Relaxed structures: MgHgS2

One point defect at a time was put into MgHgS2: Mg vacancy; S vacancy (next to 1 Hg and 3 Mg); Hg vacancy. The perfect cell has 28 atoms. Its lattice was held, and the atoms relaxed.

A neutral Mg vacancy in MgHgS2 (R3m), 28-atom cell, spin-polarized, relaxed in PBEsol (VASP):
{"group": "R3", "cell": {"a": 10.84, "c": 19.775}, "sites": [["Hg", "3a", 0, 0, 0.2858], ["Hg", "9b", 0.0458, 0.808, 0.9433], ["Hg", "9b", 0.148, 0.4399, 0.2878], ["Mg", "9b", 0.0464, 0.8055, 0.4562], ["Mg", "9b", 0.1425, 0.4263, 0.7894], ["S", "3a", 0, 0, 0.1573], ["S", "3a", 0, 0, 0.675], ["S", "9b", 0.0476, 0.8079, 0.3301], ["S", "9b", 0.0478, 0.8119, 0.8194], ["S", "9b", 0.143, 0.4304, 0.1583], ["S", "9b", 0.144, 0.432, 0.6634]]}

A neutral S vacancy (next to 1 Hg and 3 Mg) in MgHgS2 (R3m), 28-atom cell, relaxed in PBEsol (VASP):
{"group": "R3", "cell": {"a": 10.84, "c": 19.775}, "sites": [["Hg", "3a", 0, 0, 0.9366], ["Hg", "9b", 0.0426, 0.7922, 0.6724], ["Hg", "9b", 0.1436, 0.4215, 0.0071], ["Mg", "3a", 0, 0, 0.5058], ["Mg", "9b", 0.0455, 0.8135, 0.1643], ["Mg", "9b", 0.1308, 0.4114, 0.505], ["S", "3a", 0, 0, 0.3812], ["S", "9b", 0.0402, 0.803, 0.5401], ["S", "9b", 0.0439, 0.8338, 0.0393], ["S", "9b", 0.1438, 0.4305, 0.8747], ["S", "9b", 0.1458, 0.4347, 0.3824]]}

A neutral Hg vacancy in MgHgS2 (R3m), 28-atom cell, spin-polarized, relaxed in PBEsol (VASP):
{"group": "R3", "cell": {"a": 10.84, "c": 19.775}, "sites": [["Hg", "9b", 0.052, 0.8016, 0.6677], ["Hg", "9b", 0.1459, 0.4171, 0.0019], ["Mg", "3a", 0, 0, 0.5027], ["Mg", "9b", 0.0464, 0.81, 0.1668], ["Mg", "9b", 0.1453, 0.4315, 0.5033], ["S", "3a", 0, 0, 0.3764], ["S", "3a", 0, 0, 0.8682], ["S", "9b", 0.0417, 0.8263, 0.0422], ["S", "9b", 0.0464, 0.8085, 0.5375], ["S", "9b", 0.1421, 0.4287, 0.8717], ["S", "9b", 0.1445, 0.4271, 0.3767]]}
